Crystal record: Pd3NiGa4 (R3)

The starting structure is a calculated one from the Open Quantum Materials Database.

Structure relaxed by r2SCAN in our DFT code. Relaxed separately: PBEsol (our DFT code), the machine-learned potential PET-OMat-S and MS0 (VASP).

Computing times, on virtual CPUs of a shared AMD EPYC server
Method | k-points | One run
r2SCAN (our DFT code) | 8×8×8 | 2.1 min on 1 CPU
r2SCAN (VASP) | 8×8×8 | not given
PBEsol (our DFT code) | 8×8×8 | 85 s on 1 CPU
MS0 (VASP) | 8×8×8 | not given
r2SCAN+rVV10 (our DFT code) | 8×8×8 | 80 s on 1 CPU
HSE06 (our DFT code) | 8×8×8 | 1.7 min on 8 CPUs
PET-OMat-S | n/a | under 1 s on 1 CPU
PBEsol+DMFT (w2dynamics) | 8×8×8 | not given
One run is the wall time to compute the 8-atom cell from scratch, at fixed geometry with those k-points, plus any analysis of its bands, orbitals and charges, which differs between methods. DMFT's k-points and times are for primitive cells, which can have fewer atoms, and one run covers its bands and all the iterations of its loop.

The properties listed below are for a state with no moment on Ni. MS0 is the first meta-GGA “made simple”. The density of states is a broadened average over interpolated bands, and can be 20% or more from the value at the Fermi level itself.

The crystal is trigonal (R3). Its primitive cell in extended XYZ format, in Å:
8
Lattice="3.4381 1.985 2.7679 -3.4381 1.985 2.7679 0 -3.97 2.7679" pbc="T T T"
Ni 0 0 0.017
Ga 0 0 5.892
Ga -1.743 0.287 1.985
Ga 0.623 -1.653 1.985
Ga 1.12 1.366 1.985
Pd -0.746 1.552 3.969
Pd -0.971 -1.422 3.969
Pd 1.717 -0.13 3.969

Property | r2SCAN | PBEsol | PET-OMat-S | MS0
Formation energy (eV/atom) | −0.571 | −0.614 | −0.571 | −0.652
Bulk modulus (GPa) | n/a | 158 | 132 | n/a
Density of states within 0.4 eV of E_F (states/eV per atom) | 0.30 | 0.31 | n/a | 0.30
Shear modulus (GPa) | n/a | 59 | 53 | n/a

At 0 K, PBEsol finds no imaginary vibration at the zone centre.